Li6NI3 (P-3m1)

Li6NI3 was modelled from Li6NCl3 (P-3m1) by replacing Cl by I.

Structure relaxed by HSE06 in the program VASP. Relaxed separately: r2SCAN (VASP) and the machine-learned potential MACE-MPA-0.

Computing times, on virtual CPUs of a shared Intel Xeon server
Method | k-points | One run
HSE06 (VASP) | 6×6×2 | 5.5 min on 12 CPUs
r2SCAN (VASP) | 8×8×2 | 3.5 min on 1 CPU
TPSS (VASP) | 8×8×2 | 3.8 min on 1 CPU
DD-RSH-CAM (VASP) | 5×5×1 | 7 min on 1 CPU
HSE06+BSE (VASP) | 9×9×2 | 26 min on 16 CPUs
MACE-MPA-0 | n/a | under 1 s on 1 CPU
One run is the wall time to compute the 10-atom cell from scratch, at fixed geometry with those k-points, plus any analysis of its bands, orbitals and charges, which differs between methods. One run of DD-RSH-CAM (VASP) leaves out the run for its permittivity. Semilocal runs correct the energies, forces and stresses of HSE06 (VASP) for a coarse k-mesh, and a single run's time leaves them out. The time of a method with +BSE in its name includes its semilocal bands and screening, but not the run whose gap it borrows.

A machine-learned potential finds that this structure, once disturbed, distorts and gains at least 15 meV per atom. Spin-orbit coupling is left out of the properties listed below, though the crystal holds I. The formation energy's elemental references include the I2 molecule.

data_Li6NI3
_symmetry_space_group_name_H-M 'P-3m1'
_symmetry_Int_Tables_number 164
_cell_length_a 4.002
_cell_length_b 4.002
_cell_length_c 14.193
_cell_angle_alpha 90
_cell_angle_beta 90
_cell_angle_gamma 120
loop_
_atom_site_label
_atom_site_fract_x
_atom_site_fract_y
_atom_site_fract_z
Li1 0 0 0.1318
Li2 0.3333 0.6667 0.0118
Li3 0.6667 0.3333 0.3749
N1 0 0 0
I1 0 0 0.5
I2 0.3333 0.6667 0.2502

Property | HSE06 | r2SCAN | MACE-MPA-0
Band gap (eV) | 3.01 | 2.51 | n/a
Formation energy (eV/atom) | −0.954 | −1.060 | −0.916
Volume per atom (Å³) | 19.68 | 19.89 | 20.39
Bulk modulus (GPa) | n/a | n/a | 27

In HSE06 the gap is indirect; the conduction edge is mainly Li p, I d and I s. Excitons were added by the Bethe-Salpeter equation (HSE06+BSE, in VASP), on r2SCAN bands moved rigidly to the gap of HSE06. In tests, such excitons' binding energies lay 10 to 90% above those of published calculations. The ions are held still. In a polar crystal their screening weakens the real binding, at times severalfold if it is well under 1 eV. The equation's k-mesh and limited bands can put its refractive index 5% off, or 10% near the absorption edge. HSE06's gap is often 1 to 3 eV too narrow in a wide-gap crystal, and about 1 eV in a thin film, which puts the excitons too low by as much, and an index up to 15% too high. In HSE06+BSE, the lowest direct exciton's binding energy is 0.51 eV, the lowest bright exciton's energy is 2.77 eV and the mean refractive index at 589 nm is 2.41. The binding energy counts from the smallest direct gap, and that exciton is bright.

A sample of this composition has been made, with a cell that fits Fm-3m (Wegner, 2025).

At 0 K, PBEsol in the program Quantum ESPRESSO finds no imaginary vibration at the zone centre, though MACE-MPA-0 finds it unstable, with imaginary vibration in a supercell of 40 atoms (down to 67i cm⁻¹).